BeCd2 (C2/c)

This crystal was modelled from Be (P63/mmc) by replacing 66.7% of the Be by Cd in an ordered pattern.

VASP relaxed the cell in PBEsol, with PBE PAW potentials (Be, Cd), a 450 eV cutoff, Gaussian smearing of 0.1 eV.

Computing times, on virtual CPUs of a shared server
Method | k-points | One run
PBEsol (VASP) | 10×10×10 | 4.8 min on 2 CPUs
r2SCAN (VASP) | 10×10×10 | 7.6 min on 8 CPUs
One run is the wall time to compute the 6-atom cell from scratch, at fixed geometry with those k-points, plus any analysis of its bands, orbitals and charges, which differs between methods.

The cell's proportions changed by 52% as it relaxed. The plasma energy is the unscreened one, from the bands' slopes on the Fermi surface, which was sampled on a fine grid of its own, and not on the k-mesh. It is not the plasmon's energy, which is shifted by transitions between bands. Among metals that have been measured, Drude fits to optical data mostly come within 10% of such values for simple and noble metals. They are up to about 40% lower for transition metals and their compounds, and lower still for strongly correlated ones. The mean over directions is a root mean square. The product ρλ of resistivity and mean free path follows from the Fermi surface alone, which was sampled on a fine grid of its own, and not on the k-mesh. It assumes one mean free path λ for all electrons, and gives neither ρ nor λ by itself. The smaller it is, the less resistivity a thin film's or wire's surfaces add. As a guide to real films it is rough: among metals that have been measured, fits to resistivity against thickness match it for some, and are larger for most, at times tenfold. The mean over directions is a harmonic one.

Formation energy (eV/atom): PBEsol gives 0.243
Volume per atom (Å³): PBEsol gives 16.80
Drude plasma energy (mean over directions), in eV: PBEsol gives 7.25
Resistivity times mean free path, ρλ (mean over directions), in 10⁻¹⁶ Ω m²: PBEsol gives 11.2

It has no band gap in PBEsol, and the states at the Fermi level are mainly Cd p, Cd s and Be p. The machine-learned potential PET-MAD-S 1.6 has no result, as it relaxes the crystal to another structure.

In PBEsol it is unstable against its elements.

data_BeCd2
_symmetry_space_group_name_H-M 'C2/c'
_symmetry_Int_Tables_number 15
_cell_length_a 7.635
_cell_length_b 6.39
_cell_length_c 5.152
_cell_angle_alpha 90
_cell_angle_beta 126.66
_cell_angle_gamma 90
loop_
_atom_site_label
_atom_site_fract_x
_atom_site_fract_y
_atom_site_fract_z
Cd1 0.3259 0.1779 0.3175
Be1 0 0.0035 0.25